Relaxed structures: YSc4N5

Films of YSc4N5 with (010) faces were cut to different thicknesses. Each has the bulk's composition, and bare surfaces. The in-plane lattice was held at the bulk's, and all atoms relaxed.

The (010) surface of YSc4N5 (Immm), 4.6 Å film, relaxed in PBE (VASP):
20
Lattice="16.2745 0 0 0 3.2477 0 0 0 15.3079" pbc="T T F"
Y 8.137 1.624 6.283
N 6.402 0 6.453
N 9.872 0 6.453
N 3.213 0 6.638
N 13.061 0 6.638
Sc 4.802 1.624 6.558
Sc 11.472 1.624 6.558
N 0 0 6.743
Sc 1.603 1.624 6.728
Sc 14.671 1.624 6.728
Sc 6.534 0 8.58
Sc 9.741 0 8.58
N 8.137 1.624 8.565
Sc 3.335 0 8.75
Sc 12.939 0 8.75
N 4.924 1.624 8.67
N 11.35 1.624 8.67
N 1.735 1.624 8.855
N 14.539 1.624 8.855
Y 0 0 9.025

The (010) surface of YSc4N5 (Immm), 6.9 Å film, relaxed in PBE (VASP):
30
Lattice="16.2745 0 0 0 3.2477 0 0 0 17.6157" pbc="T T F"
N 0 0 6.494
Y 8.137 1.624 6.474
N 3.224 0 6.59
N 6.404 0 6.584
N 9.87 0 6.584
N 13.05 0 6.59
Sc 1.642 1.624 6.564
Sc 4.829 1.624 6.635
Sc 11.445 1.624 6.635
Sc 14.633 1.624 6.564
Y 0 0 8.808
Sc 3.25 0 8.808
Sc 6.49 0 8.808
Sc 9.785 0 8.808
Sc 13.024 0 8.808
N 1.704 1.624 8.808
N 4.873 1.624 8.808
N 8.137 1.624 8.808
N 11.402 1.624 8.808
N 14.57 1.624 8.808
N 3.224 0 11.026
N 6.404 0 11.031
N 9.87 0 11.031
N 13.05 0 11.026
Sc 4.829 1.624 10.981
Sc 11.445 1.624 10.981
N 0 0 11.122
Sc 1.642 1.624 11.051
Y 8.137 1.624 11.142
Sc 14.633 1.624 11.051

The (010) surface of YSc4N5 (Immm), 9.2 Å film, relaxed in PBE (VASP):
40
Lattice="16.2745 0 0 0 3.2477 0 0 0 19.9236" pbc="T T F"
Y 8.137 1.624 6.396
N 6.394 0 6.545
N 9.88 0 6.545
N 0 0 6.562
N 3.217 0 6.619
N 13.057 0 6.619
Sc 1.626 1.624 6.622
Sc 4.8 1.624 6.619
Sc 11.474 1.624 6.619
Sc 14.648 1.624 6.622
Sc 6.474 0 8.727
Sc 9.801 0 8.727
N 8.137 1.624 8.69
Sc 3.259 0 8.84
Sc 13.015 0 8.84
N 1.713 1.624 8.841
N 4.882 1.624 8.79
N 11.392 1.624 8.79
N 14.562 1.624 8.841
Y 0 0 8.887
Y 8.137 1.624 11.036
N 3.255 0 11.134
N 6.425 0 11.082
N 9.85 0 11.082
N 13.02 0 11.134
Sc 4.878 1.624 11.084
Sc 11.396 1.624 11.084
N 0 0 11.233
Sc 1.664 1.624 11.196
Sc 14.611 1.624 11.196
Sc 3.337 0 13.305
Sc 6.511 0 13.302
Sc 9.764 0 13.302
Sc 12.937 0 13.305
N 4.92 1.624 13.304
N 11.355 1.624 13.304
N 1.743 1.624 13.379
N 8.137 1.624 13.361
N 14.532 1.624 13.379
Y 0 0 13.527
